Relaxed structures: SiN2

In SiN2, one Si atom in 16 was replaced by Ni, Se or Bi. All runs used one cell of 48 atoms, in which the atoms and the lattice relaxed.

SiN2 (Pa-3), relaxed in r2SCAN+rVV10:
{"group": "Pa-3", "cell": {"a": 4.435}, "sites": [["N", "8c", 0.0958, 0.0958, 0.0958], ["Si", "4b", 0, 0, 0.5]]}

Ni substituting for Si in SiN2 (Pa-3), 1 in 16, relaxed in HSE06:
{"group": "R-3", "cell": {"a": 12.511, "c": 7.669}, "sites": [["N", "6c", 0, 0, 0.4052], ["N", "18f", 0, 0.5, 0.5948], ["N", "18f", 0.0203, 0.6351, 0.1351], ["N", "18f", 0.0211, 0.1371, 0.1365], ["N", "18f", 0.0316, 0.2184, 0.4685], ["N", "18f", 0.0521, 0.8535, 0.1986], ["Ni", "3a", 0, 0, 0], ["Si", "9e", 0, 0.5, 0], ["Si", "18f", 0.0001, 0.25, 0.9995], ["Si", "18f", 0.083, 0.1664, 0.6666]]}

Ni substituting for Si in SiN2 (Pa-3), 1 in 16, relaxed in PBEsol:
{"group": "R-3", "cell": {"a": 12.567, "c": 7.706}, "sites": [["N", "6c", 0, 0, 0.4052], ["N", "18f", 0, 0.5, 0.5948], ["N", "18f", 0.0203, 0.6351, 0.135], ["N", "18f", 0.0212, 0.1372, 0.1367], ["N", "18f", 0.0316, 0.2185, 0.4685], ["N", "18f", 0.0521, 0.8535, 0.1987], ["Ni", "3a", 0, 0, 0], ["Si", "9e", 0, 0.5, 0], ["Si", "18f", 0.0001, 0.2499, 0.9995], ["Si", "18f", 0.083, 0.1663, 0.6667]]}

Ni substituting for Si in SiN2 (Pa-3), 1 in 16, relaxed in r2SCAN:
{"group": "R-3", "cell": {"a": 12.566, "c": 7.704}, "sites": [["N", "6c", 0, 0, 0.4043], ["N", "18f", 0.0001, 0.5, 0.5957], ["N", "18f", 0.0197, 0.6348, 0.1347], ["N", "18f", 0.0206, 0.1373, 0.1367], ["N", "18f", 0.0319, 0.2182, 0.4682], ["N", "18f", 0.0519, 0.853, 0.1989], ["Ni", "3a", 0, 0, 0], ["Si", "9e", 0, 0.5, 0], ["Si", "18f", 0.0001, 0.25, 0.9995], ["Si", "18f", 0.083, 0.1663, 0.6666]]}

Ni substituting for Si in SiN2 (Pa-3), 1 in 16, relaxed in r2SCAN+rVV10:
{"group": "R-3", "cell": {"a": 12.552, "c": 7.695}, "sites": [["N", "6c", 0, 0, 0.4042], ["N", "18f", 0.0001, 0.5, 0.5958], ["N", "18f", 0.0197, 0.6348, 0.1347], ["N", "18f", 0.0206, 0.1372, 0.1366], ["N", "18f", 0.032, 0.2181, 0.4682], ["N", "18f", 0.0518, 0.8529, 0.1989], ["Ni", "3a", 0, 0, 0], ["Si", "9e", 0, 0.5, 0], ["Si", "18f", 0.0001, 0.25, 0.9995], ["Si", "18f", 0.083, 0.1663, 0.6667]]}

Se substituting for Si in SiN2 (Pa-3), 1 in 16, relaxed in HSE06:
{"group": "R-3", "cell": {"a": 12.62, "c": 7.711}, "sites": [["N", "6c", 0, 0, 0.4049], ["N", "18f", 0.0004, 0.5002, 0.5947], ["N", "18f", 0.0211, 0.1459, 0.145], ["N", "18f", 0.0215, 0.6362, 0.1351], ["N", "18f", 0.0322, 0.2185, 0.4698], ["N", "18f", 0.0529, 0.8529, 0.1997], ["Se", "3a", 0, 0, 0], ["Si", "9e", 0, 0.5, 0], ["Si", "18f", 0.0002, 0.7481, 0.9992], ["Si", "18f", 0.0833, 0.9155, 0.6646]]}

Se substituting for Si in SiN2 (Pa-3), 1 in 16, relaxed in PBEsol:
{"group": "R-3", "cell": {"a": 12.676, "c": 7.748}, "sites": [["N", "6c", 0, 0, 0.4048], ["N", "18f", 0.0004, 0.5002, 0.5947], ["N", "18f", 0.0212, 0.1462, 0.1454], ["N", "18f", 0.0215, 0.6362, 0.1352], ["N", "18f", 0.0322, 0.2184, 0.4698], ["N", "18f", 0.0529, 0.8528, 0.1998], ["Se", "3a", 0, 0, 0], ["Si", "9e", 0, 0.5, 0], ["Si", "18f", 0.0002, 0.7481, 0.9993], ["Si", "18f", 0.0833, 0.9156, 0.6646]]}

Se substituting for Si in SiN2 (Pa-3), 1 in 16, relaxed in r2SCAN:
{"group": "R-3", "cell": {"a": 12.677, "c": 7.747}, "sites": [["N", "6c", 0, 0, 0.4038], ["N", "18f", 0.0004, 0.5002, 0.5956], ["N", "18f", 0.0205, 0.1461, 0.1453], ["N", "18f", 0.0209, 0.636, 0.1348], ["N", "18f", 0.0326, 0.2182, 0.4696], ["N", "18f", 0.0527, 0.8524, 0.2], ["Se", "3a", 0, 0, 0], ["Si", "9e", 0, 0.5, 0], ["Si", "18f", 0.0003, 0.7481, 0.9992], ["Si", "18f", 0.0832, 0.9155, 0.6645]]}

Se substituting for Si in SiN2 (Pa-3), 1 in 16, relaxed in r2SCAN+rVV10:
{"group": "R-3", "cell": {"a": 12.662, "c": 7.738}, "sites": [["N", "6c", 0, 0, 0.4037], ["N", "18f", 0.0004, 0.5002, 0.5957], ["N", "18f", 0.0205, 0.1461, 0.1452], ["N", "18f", 0.0209, 0.6359, 0.1348], ["N", "18f", 0.0326, 0.2181, 0.4696], ["N", "18f", 0.0527, 0.8523, 0.2], ["Se", "3a", 0, 0, 0], ["Si", "9e", 0, 0.5, 0], ["Si", "18f", 0.0002, 0.7481, 0.9992], ["Si", "18f", 0.0832, 0.9155, 0.6645]]}

Bi substituting for Si in SiN2 (Pa-3), 1 in 16, spin-polarized, relaxed in HSE06:
{"group": "R-3", "cell": {"a": 12.713, "c": 7.759}, "sites": [["Bi", "3a", 0, 0, 0], ["N", "6c", 0, 0, 0.4048], ["N", "18f", 0.0006, 0.5004, 0.5946], ["N", "18f", 0.021, 0.153, 0.1527], ["N", "18f", 0.0229, 0.6375, 0.1347], ["N", "18f", 0.0331, 0.2188, 0.4714], ["N", "18f", 0.054, 0.8528, 0.2007], ["Si", "9e", 0, 0.5, 0], ["Si", "18f", 0.0006, 0.7468, 0.9975], ["Si", "18f", 0.0829, 0.914, 0.6628]]}

Bi substituting for Si in SiN2 (Pa-3), 1 in 16, spin-polarized, relaxed in PBEsol:
{"group": "R-3", "cell": {"a": 12.771, "c": 7.797}, "sites": [["Bi", "3a", 0, 0, 0], ["N", "6c", 0, 0, 0.4048], ["N", "18f", 0.0006, 0.5004, 0.5946], ["N", "18f", 0.0211, 0.1534, 0.1531], ["N", "18f", 0.0228, 0.6374, 0.1349], ["N", "18f", 0.0331, 0.2187, 0.4713], ["N", "18f", 0.054, 0.8528, 0.2007], ["Si", "9e", 0, 0.5, 0], ["Si", "18f", 0.0005, 0.7467, 0.9976], ["Si", "18f", 0.0829, 0.9141, 0.6627]]}

Bi substituting for Si in SiN2 (Pa-3), 1 in 16, spin-polarized, relaxed in r2SCAN:
{"group": "R-3", "cell": {"a": 12.772, "c": 7.795}, "sites": [["Bi", "3a", 0, 0, 0], ["N", "6c", 0, 0, 0.4038], ["N", "18f", 0.0006, 0.5004, 0.5956], ["N", "18f", 0.0203, 0.1529, 0.1527], ["N", "18f", 0.0223, 0.6372, 0.1343], ["N", "18f", 0.0335, 0.2185, 0.4712], ["N", "18f", 0.0538, 0.8524, 0.201], ["Si", "9e", 0, 0.5, 0], ["Si", "18f", 0.0006, 0.7468, 0.9973], ["Si", "18f", 0.0828, 0.9139, 0.6627]]}

Bi substituting for Si in SiN2 (Pa-3), 1 in 16, spin-polarized, relaxed in r2SCAN+rVV10:
{"group": "R-3", "cell": {"a": 12.756, "c": 7.786}, "sites": [["Bi", "3a", 0, 0, 0], ["N", "6c", 0, 0, 0.4036], ["N", "18f", 0.0006, 0.5004, 0.5956], ["N", "18f", 0.0203, 0.1529, 0.1526], ["N", "18f", 0.0222, 0.6372, 0.1344], ["N", "18f", 0.0335, 0.2185, 0.4711], ["N", "18f", 0.0537, 0.8523, 0.2009], ["Si", "9e", 0, 0.5, 0], ["Si", "18f", 0.0006, 0.7468, 0.9974], ["Si", "18f", 0.0828, 0.9139, 0.6627]]}
